Relaxed structures: GeSi7

In GeSi7, one Ge atom in 4 was replaced by As, In or Bi. All runs used one cell of 32 atoms, in which the atoms and the lattice relaxed.

GeSi7 (Amm2), relaxed in LDA (CP2K):
{"group": "Amm2", "cell": {"a": 3.832, "b": 7.652, "c": 10.812}, "sites": [["Ge", "2b", 0.5, 0, 0.6252], ["Si", "2a", 0, 0, 0.2498], ["Si", "2a", 0, 0, 0.7523], ["Si", "2b", 0.5, 0, 0.125], ["Si", "4d", 0, 0.25, 0.8751], ["Si", "4e", 0.5, 0.2476, 0.9988]]}

As substituting for Ge in GeSi7 (Amm2), 1 in 4, relaxed in r2SCAN (VASP):
{"group": "Cmm2", "cell": {"a": 7.728, "b": 15.441, "c": 10.91}, "sites": [["As", "2b", 0, 0.5, 0.3747], ["Ge", "2a", 0, 0, 0.3775], ["Ge", "4e", 0, 0.2492, 0.8748], ["Si", "2a", 0, 0, 0.8755], ["Si", "2b", 0, 0.5, 0.8748], ["Si", "4c", 0.25, 0.25, 0.2499], ["Si", "4c", 0.25, 0.25, 0.7466], ["Si", "4d", 0.2456, 0, 0.245], ["Si", "4d", 0.2497, 0, 0.7507], ["Si", "4e", 0, 0.1228, 0.0025], ["Si", "4e", 0, 0.1273, 0.502], ["Si", "4e", 0, 0.25, 0.3737], ["Si", "4e", 0, 0.3718, 0.5033], ["Si", "4e", 0, 0.3763, 0.0005], ["Si", "8f", 0.2487, 0.3744, 0.1246], ["Si", "8f", 0.2491, 0.1245, 0.6252]]}

As substituting for Ge in GeSi7 (Amm2), 1 in 4, relaxed in LDA (CP2K):
{"group": "Cmm2", "cell": {"a": 7.658, "b": 15.293, "c": 10.801}, "sites": [["As", "2b", 0, 0.5, 0.3747], ["Ge", "2a", 0, 0, 0.3775], ["Ge", "4e", 0, 0.2492, 0.8747], ["Si", "2a", 0, 0, 0.8755], ["Si", "2b", 0, 0.5, 0.8748], ["Si", "4c", 0.25, 0.25, 0.2499], ["Si", "4c", 0.25, 0.25, 0.747], ["Si", "4d", 0.245, 0, 0.2449], ["Si", "4d", 0.2497, 0, 0.7508], ["Si", "4e", 0, 0.123, 0.0023], ["Si", "4e", 0, 0.1272, 0.502], ["Si", "4e", 0, 0.2499, 0.3737], ["Si", "4e", 0, 0.3716, 0.5036], ["Si", "4e", 0, 0.3761, 0.0002], ["Si", "8f", 0.2486, 0.3743, 0.1244], ["Si", "8f", 0.2489, 0.1245, 0.6254]]}

In substituting for Ge in GeSi7 (Amm2), 1 in 4, relaxed in r2SCAN (VASP):
{"group": "Cmm2", "cell": {"a": 7.715, "b": 15.565, "c": 11.033}, "sites": [["Ge", "2a", 0, 0, 0.3775], ["Ge", "4e", 0, 0.2527, 0.8749], ["In", "2b", 0, 0.5, 0.3795], ["Si", "2a", 0, 0, 0.8744], ["Si", "2b", 0, 0.5, 0.8754], ["Si", "4c", 0.25, 0.25, 0.2509], ["Si", "4c", 0.25, 0.25, 0.7496], ["Si", "4d", 0.2378, 0, 0.2367], ["Si", "4d", 0.2496, 0.5, 0.7494], ["Si", "4e", 0, 0.1259, 0.5013], ["Si", "4e", 0, 0.1259, 0.9965], ["Si", "4e", 0, 0.2482, 0.3763], ["Si", "4e", 0, 0.3662, 0.5086], ["Si", "4e", 0, 0.3772, 0.0019], ["Si", "8f", 0.2466, 0.1264, 0.1228], ["Si", "8f", 0.2485, 0.1265, 0.6275]]}

In substituting for Ge in GeSi7 (Amm2), 1 in 4, relaxed in PBEsol (VASP):
{"group": "Cmm2", "cell": {"a": 7.705, "b": 15.551, "c": 11.021}, "sites": [["Ge", "2a", 0, 0, 0.3777], ["Ge", "4e", 0, 0.2531, 0.875], ["In", "2b", 0, 0.5, 0.3792], ["Si", "2a", 0, 0, 0.8745], ["Si", "2b", 0, 0.5, 0.8754], ["Si", "4c", 0.25, 0.25, 0.2509], ["Si", "4c", 0.25, 0.25, 0.7495], ["Si", "4d", 0.2378, 0, 0.2369], ["Si", "4d", 0.2497, 0.5, 0.7493], ["Si", "4e", 0, 0.1259, 0.5012], ["Si", "4e", 0, 0.1261, 0.9962], ["Si", "4e", 0, 0.2483, 0.3763], ["Si", "4e", 0, 0.3664, 0.5084], ["Si", "4e", 0, 0.3774, 0.0023], ["Si", "8f", 0.2462, 0.1265, 0.1229], ["Si", "8f", 0.2483, 0.1264, 0.6275]]}

In substituting for Ge in GeSi7 (Amm2), 1 in 4, relaxed in LDA (CP2K):
{"group": "Cmm2", "cell": {"a": 7.639, "b": 15.415, "c": 10.924}, "sites": [["Ge", "2a", 0, 0, 0.3776], ["Ge", "4e", 0, 0.253, 0.8748], ["In", "2b", 0, 0.5, 0.3793], ["Si", "2a", 0, 0, 0.8745], ["Si", "2b", 0, 0.5, 0.8755], ["Si", "4c", 0.25, 0.25, 0.2509], ["Si", "4c", 0.25, 0.25, 0.7499], ["Si", "4d", 0.2375, 0, 0.237], ["Si", "4d", 0.2497, 0.5, 0.7493], ["Si", "4e", 0, 0.1257, 0.501], ["Si", "4e", 0, 0.1263, 0.9961], ["Si", "4e", 0, 0.2482, 0.3763], ["Si", "4e", 0, 0.3663, 0.5086], ["Si", "4e", 0, 0.3772, 0.002], ["Si", "8f", 0.2463, 0.1264, 0.1228], ["Si", "8f", 0.2482, 0.1265, 0.6275]]}

Bi substituting for Ge in GeSi7 (Amm2), 1 in 4, relaxed in r2SCAN (VASP):
{"group": "Cmm2", "cell": {"a": 7.779, "b": 15.556, "c": 10.989}, "sites": [["Bi", "2b", 0, 0.5, 0.3751], ["Ge", "2a", 0, 0, 0.3772], ["Ge", "4e", 0, 0.2522, 0.8749], ["Si", "2a", 0, 0, 0.8746], ["Si", "2b", 0, 0.5, 0.8754], ["Si", "4c", 0.25, 0.25, 0.2502], ["Si", "4c", 0.25, 0.25, 0.7497], ["Si", "4d", 0.2274, 0, 0.2343], ["Si", "4d", 0.2498, 0.5, 0.7507], ["Si", "4e", 0, 0.1252, 0.9977], ["Si", "4e", 0, 0.126, 0.5015], ["Si", "4e", 0, 0.2476, 0.3742], ["Si", "4e", 0, 0.3614, 0.5142], ["Si", "4e", 0, 0.3772, 0.0018], ["Si", "8f", 0.2461, 0.126, 0.6283], ["Si", "8f", 0.2475, 0.127, 0.1215]]}

Bi substituting for Ge in GeSi7 (Amm2), 1 in 4, relaxed in LDA (CP2K):
{"group": "Cmm2", "cell": {"a": 7.707, "b": 15.401, "c": 10.873}, "sites": [["Bi", "2b", 0, 0.5, 0.375], ["Ge", "2a", 0, 0, 0.3774], ["Ge", "4e", 0, 0.2523, 0.8748], ["Si", "2a", 0, 0, 0.8747], ["Si", "2b", 0, 0.5, 0.8754], ["Si", "4c", 0.25, 0.25, 0.2502], ["Si", "4c", 0.25, 0.25, 0.75], ["Si", "4d", 0.2271, 0, 0.2346], ["Si", "4d", 0.2498, 0.5, 0.7508], ["Si", "4e", 0, 0.1254, 0.9975], ["Si", "4e", 0, 0.1259, 0.5013], ["Si", "4e", 0, 0.2477, 0.3739], ["Si", "4e", 0, 0.3614, 0.5143], ["Si", "4e", 0, 0.3771, 0.0018], ["Si", "8f", 0.2457, 0.1259, 0.6283], ["Si", "8f", 0.2476, 0.1271, 0.1215]]}
